Relaxed structures: HfZr

In HfZr, every Zr atom was replaced by Li, Ga or Lu. Each began in the structure of HfZr, and the atoms and the lattice relaxed within its symmetry.

HfLi (P-6m2), relaxed in PBE (VASP):
{"group": "P-6m2", "cell": {"a": 2.963, "c": 5.454}, "sites": [["Hf", "1d", "1/3", "2/3", 0.5], ["Li", "1a", 0, 0, 0]]}
